Relaxed structures: MgRu2Al3

The outermost plane of Al on both faces of a (110) film of MgRu2Al3 was replaced by Ga or In. The film has 24 atoms in its cell. They relaxed, at the in-plane lattice that an earlier step gave it.

A (110) film of MgRu2Al3, about 9 Å thick (on the ordered crystal's own axes), relaxed in PBEsol:
24
Lattice="9.3483 0 0 0 4.3384 0 0 0 19.5048" pbc="T T F"
Mg 0 2.169 6.139
Al 1.987 0 6.458
Al 7.361 0 6.458
Al 4.674 0 6.64
Ru 3.247 2.169 6.556
Ru 6.102 2.169 6.556
Mg 0 0 8.628
Al 1.858 2.169 8.588
Al 7.491 2.169 8.588
Ru 3.115 0 8.726
Ru 6.233 0 8.726
Al 4.674 2.169 8.706
Al 4.674 0 10.799
Ru 3.115 2.169 10.779
Ru 6.233 2.169 10.779
Al 1.858 0 10.917
Al 7.491 0 10.917
Mg 0 2.169 10.877
Ru 3.247 0 12.949
Ru 6.102 0 12.949
Al 4.674 2.169 12.864
Al 1.987 2.169 13.047
Al 7.361 2.169 13.047
Mg 0 0 13.366

A (110) film of MgRu2Al3, about 9 Å thick (on the ordered crystal's own axes), relaxed in r2SCAN:
24
Lattice="9.3483 0 0 0 4.3384 0 0 0 19.5048" pbc="T T F"
Mg 0 2.169 6.166
Al 1.974 0 6.47
Al 7.374 0 6.47
Ru 3.226 2.169 6.534
Ru 6.122 2.169 6.534
Al 4.674 0 6.646
Mg 0 0 8.638
Al 1.862 2.169 8.585
Al 7.486 2.169 8.585
Ru 3.121 0 8.723
Ru 6.228 0 8.723
Al 4.674 2.169 8.686
Al 4.674 0 10.819
Ru 3.121 2.169 10.782
Ru 6.228 2.169 10.782
Al 1.862 0 10.92
Al 7.486 0 10.92
Mg 0 2.169 10.867
Al 4.674 2.169 12.859
Ru 3.226 0 12.971
Ru 6.122 0 12.971
Al 1.974 2.169 13.035
Al 7.374 2.169 13.035
Mg 0 0 13.339

A (110) film of MgRu2Al3, about 9 Å thick (on the ordered crystal's own axes), with Ga for the outermost Al, relaxed in PBEsol:
24
Lattice="9.3483 0 0 0 4.3384 0 0 0 20.2273" pbc="T T F"
Mg 0 2.169 6.526
Ga 1.968 0 6.747
Ga 7.38 0 6.747
Ga 4.674 0 6.9
Ru 3.258 2.169 6.945
Ru 6.09 2.169 6.945
Mg 0 0 8.939
Al 1.874 2.169 8.992
Al 7.474 2.169 8.992
Ru 3.122 0 9.066
Ru 6.226 0 9.066
Al 4.674 2.169 9.102
Al 4.674 0 11.125
Al 1.874 0 11.235
Al 7.474 0 11.235
Ru 3.122 2.169 11.161
Ru 6.226 2.169 11.161
Mg 0 2.169 11.288
Ru 3.258 0 13.283
Ru 6.09 0 13.283
Ga 4.674 2.169 13.328
Ga 1.968 2.169 13.48
Ga 7.38 2.169 13.48
Mg 0 0 13.701

A (110) film of MgRu2Al3, about 9 Å thick (on the ordered crystal's own axes), with Ga for the outermost Al, relaxed in r2SCAN:
24
Lattice="9.3483 0 0 0 4.3384 0 0 0 20.2273" pbc="T T F"
Mg 0 2.169 6.547
Ga 1.948 0 6.755
Ga 7.4 0 6.755
Ga 4.674 0 6.904
Ru 3.24 2.169 6.923
Ru 6.108 2.169 6.923
Mg 0 0 8.956
Al 1.881 2.169 8.991
Al 7.468 2.169 8.991
Ru 3.126 0 9.063
Ru 6.222 0 9.063
Al 4.674 2.169 9.086
Al 4.674 0 11.141
Al 1.881 0 11.236
Al 7.468 0 11.236
Ru 3.126 2.169 11.164
Ru 6.222 2.169 11.164
Mg 0 2.169 11.272
Ru 3.24 0 13.304
Ru 6.108 0 13.304
Ga 4.674 2.169 13.323
Ga 1.948 2.169 13.473
Ga 7.4 2.169 13.473
Mg 0 0 13.68

A (110) film of MgRu2Al3, about 9 Å thick (on the ordered crystal's own axes), with In for the outermost Al, relaxed in PBEsol:
24
Lattice="9.3483 0 0 0 4.3384 0 0 0 20.2273" pbc="T T F"
In 1.778 0 6.452
In 7.57 0 6.452
Mg 0 2.169 6.547
In 4.674 0 6.558
Ru 3.214 2.169 6.973
Ru 6.134 2.169 6.973
Mg 0 0 8.972
Ru 3.108 0 9.036
Ru 6.24 0 9.036
Al 1.888 2.169 9.035
Al 7.46 2.169 9.035
Al 4.674 2.169 9.136
Al 4.674 0 11.091
Al 1.888 0 11.192
Al 7.46 0 11.192
Ru 3.108 2.169 11.191
Ru 6.24 2.169 11.191
Mg 0 2.169 11.255
Ru 3.214 0 13.254
Ru 6.134 0 13.254
Mg 0 0 13.68
In 4.674 2.169 13.67
In 1.778 2.169 13.775
In 7.57 2.169 13.775

A (110) film of MgRu2Al3, about 9 Å thick (on the ordered crystal's own axes), with In for the outermost Al, relaxed in r2SCAN:
24
Lattice="9.3483 0 0 0 4.3384 0 0 0 20.2273" pbc="T T F"
In 1.772 0 6.404
In 7.577 0 6.404
In 4.674 0 6.563
Mg 0 2.169 6.6
Ru 3.192 2.169 6.941
Ru 6.156 2.169 6.941
Mg 0 0 8.981
Ru 3.104 0 9.034
Ru 6.244 0 9.034
Al 1.905 2.169 9.032
Al 7.444 2.169 9.032
Al 4.674 2.169 9.129
Al 4.674 0 11.099
Al 1.905 0 11.196
Al 7.444 0 11.196
Mg 0 2.169 11.246
Ru 3.104 2.169 11.193
Ru 6.244 2.169 11.193
Ru 3.192 0 13.286
Ru 6.156 0 13.286
Mg 0 0 13.627
In 4.674 2.169 13.664
In 1.772 2.169 13.823
In 7.577 2.169 13.823
